Relaxed structures: Si3N4

In Si3N4, one N atom in 16 (site 1 of 2) was replaced by C, O or Ge. All runs used one cell of 28 atoms, in which the atoms and the lattice relaxed.

O substituting for N (site 1 of 2) in Si3N4 (P63/m), 1 in 16, relaxed in PBEsol (VASP):
{"group": "P-6", "cell": {"a": 7.58, "c": 5.933}, "sites": [["N", "1b", 0, 0, 0.5], ["N", "2h", "1/3", "2/3", 0.2487], ["N", "3j", 0.3657, 0.3637, 0], ["N", "3k", 0.3711, 0.3667, 0.5], ["N", "6l", 0.3334, 0.0327, 0.2498], ["O", "1a", 0, 0, 0], ["Si", "3j", 0.2723, 0.1051, 0], ["Si", "3k", 0.2623, 0.1037, 0.5], ["Si", "6l", 0.0725, 0.5653, 0.2501]]}

Ge substituting for N (site 1 of 2) in Si3N4 (P63/m), 1 in 16, spin-polarized, relaxed in PBEsol (VASP):
{"group": "P-6", "cell": {"a": 7.869, "c": 5.807}, "sites": [["Ge", "1a", 0, 0, 0], ["N", "1b", 0, 0, 0.5], ["N", "2h", "1/3", "2/3", 0.2504], ["N", "3j", 0.389, 0.3795, 0], ["N", "3k", 0.0158, 0.6576, 0.5], ["N", "6l", 0.3645, 0.0513, 0.2623], ["Si", "3j", 0.317, 0.1298, 0], ["Si", "3k", 0.2617, 0.1049, 0.5], ["Si", "6l", 0.0769, 0.5688, 0.2555]]}
